Relaxed structures: GaAlB2P4

In GaAlB2P4, a fraction x of the P atoms was replaced by As. Every composition used one cell of 8 atoms with 4 of these sites, and the atoms and the lattice relaxed.

GaAlB2P4 (Pm), relaxed in LDA (VASP):
{"group": "Pm", "cell": {"a": 6.033, "b": 3.489, "c": 6.209, "beta": 108.83}, "sites": [["Al", "1b", 0.5027, 0.5, 0.0062], ["B", "1a", 0.5016, 0, 0.5047], ["B", "1b", 0.0012, 0.5, 0.5049], ["Ga", "1a", 0.0014, 0, 0.0047], ["P", "1a", 0.1338, 0, 0.4019], ["P", "1a", 0.6115, 0, 0.8364], ["P", "1b", 0.113, 0.5, 0.837], ["P", "1b", 0.6347, 0.5, 0.4043]]}

GaAlB2AsP3 (Pm), relaxed in PBEsol (our DFT code):
{"group": "Pm", "cell": {"a": 6.15, "b": 3.555, "c": 6.301, "beta": 108.93}, "sites": [["Al", "1b", 0.5026, 0.5, 0.0047], ["As", "1a", 0.1319, 0, 0.4009], ["B", "1a", 0.5115, 0, 0.5085], ["B", "1b", 0.994, 0.5, 0.5096], ["Ga", "1a", 0.998, 0, 0.9958], ["P", "1a", 0.6115, 0, 0.8372], ["P", "1b", 0.1136, 0.5, 0.8377], ["P", "1b", 0.6369, 0.5, 0.4056]]}

GaAlB2AsP3 (Pm), relaxed in r2SCAN (our DFT code):
{"group": "Pm", "cell": {"a": 6.187, "b": 3.575, "c": 6.31, "beta": 109.04}, "sites": [["Al", "1b", 0.5019, 0.5, 0.0027], ["As", "1a", 0.1315, 0, 0.3999], ["B", "1a", 0.5117, 0, 0.5095], ["B", "1b", 0.9944, 0.5, 0.5104], ["Ga", "1a", 0.9977, 0, 0.9949], ["P", "1a", 0.6124, 0, 0.8392], ["P", "1b", 0.1139, 0.5, 0.8396], ["P", "1b", 0.6366, 0.5, 0.4037]]}

GaAlB2As2P2 (Pm), relaxed in PBEsol (our DFT code):
{"group": "Pm", "cell": {"a": 6.213, "b": 3.591, "c": 6.383, "beta": 109.02}, "sites": [["Al", "1b", 0.5091, 0.5, 0.9986], ["As", "1b", 0.1157, 0.5, 0.8427], ["As", "1b", 0.6326, 0.5, 0.4005], ["B", "1a", 0.4946, 0, 0.5077], ["B", "1b", 0.0079, 0.5, 0.5024], ["Ga", "1a", 0.9953, 0, 0.0106], ["P", "1a", 0.1346, 0, 0.4035], ["P", "1a", 0.6103, 0, 0.834]]}

GaAlB2As2P2 (Pm), relaxed in r2SCAN (our DFT code):
{"group": "Pm", "cell": {"a": 6.252, "b": 3.612, "c": 6.39, "beta": 109.13}, "sites": [["Al", "1b", 0.5077, 0.5, 0.9971], ["As", "1b", 0.1159, 0.5, 0.844], ["As", "1b", 0.6319, 0.5, 0.399], ["B", "1a", 0.4956, 0, 0.5091], ["B", "1b", 0.0076, 0.5, 0.503], ["Ga", "1a", 0.9955, 0, 0.0089], ["P", "1a", 0.1344, 0, 0.4021], ["P", "1a", 0.6114, 0, 0.8369]]}

GaAlB2As2P2 (Pm), relaxed in LDA (VASP):
{"group": "Pm", "cell": {"a": 6.18, "b": 3.571, "c": 6.346, "beta": 109.04}, "sites": [["Al", "1b", 0.5094, 0.5, 0.9989], ["As", "1b", 0.1156, 0.5, 0.8431], ["As", "1b", 0.6326, 0.5, 0.4006], ["B", "1a", 0.4945, 0, 0.5077], ["B", "1b", 0.0078, 0.5, 0.502], ["Ga", "1a", 0.9952, 0, 0.0105], ["P", "1a", 0.1343, 0, 0.403], ["P", "1a", 0.6106, 0, 0.8342]]}

GaAlB2As3P (Pm), relaxed in PBEsol (our DFT code):
{"group": "Pm", "cell": {"a": 6.296, "b": 3.639, "c": 6.436, "beta": 109.03}, "sites": [["Al", "1b", 0.5089, 0.5, 0.9975], ["As", "1a", 0.1323, 0, 0.402], ["As", "1b", 0.1161, 0.5, 0.8436], ["As", "1b", 0.6348, 0.5, 0.4019], ["B", "1a", 0.5048, 0, 0.5116], ["B", "1b", 0.0007, 0.5, 0.5067], ["Ga", "1a", 0.9918, 0, 0.0016], ["P", "1a", 0.6106, 0, 0.8351]]}

GaAlB2As3P (Pm), relaxed in r2SCAN (our DFT code):
{"group": "Pm", "cell": {"a": 6.331, "b": 3.658, "c": 6.443, "beta": 109.12}, "sites": [["Al", "1b", 0.5074, 0.5, 0.996], ["As", "1a", 0.132, 0, 0.4008], ["As", "1b", 0.1163, 0.5, 0.8448], ["As", "1b", 0.6343, 0.5, 0.4004], ["B", "1a", 0.5055, 0, 0.5128], ["B", "1b", 0.0006, 0.5, 0.5071], ["Ga", "1a", 0.9921, 0, 0.0003], ["P", "1a", 0.6118, 0, 0.8378]]}

GaAlB2As4 (Pm), relaxed in PBEsol (our DFT code):
{"group": "Pm", "cell": {"a": 6.357, "b": 3.676, "c": 6.515, "beta": 108.91}, "sites": [["Al", "1b", 0.5023, 0.5, 0.0043], ["As", "1a", 0.1332, 0, 0.4004], ["As", "1a", 0.612, 0, 0.8395], ["As", "1b", 0.1146, 0.5, 0.8402], ["As", "1b", 0.6339, 0.5, 0.4016], ["B", "1a", 0.5019, 0, 0.505], ["B", "1b", 0.0012, 0.5, 0.5054], ["Ga", "1a", 0.0007, 0, 0.0034]]}

GaAlB2As4 (Pm), relaxed in r2SCAN (our DFT code):
{"group": "Pm", "cell": {"a": 6.394, "b": 3.696, "c": 6.52, "beta": 109.03}, "sites": [["Al", "1b", 0.5016, 0.5, 0.0024], ["As", "1a", 0.1329, 0, 0.3994], ["As", "1a", 0.6129, 0, 0.8416], ["As", "1b", 0.1151, 0.5, 0.8423], ["As", "1b", 0.6334, 0.5, 0.3999], ["B", "1a", 0.5024, 0, 0.5059], ["B", "1b", 0.0014, 0.5, 0.5063], ["Ga", "1a", 0.0003, 0, 0.0022]]}
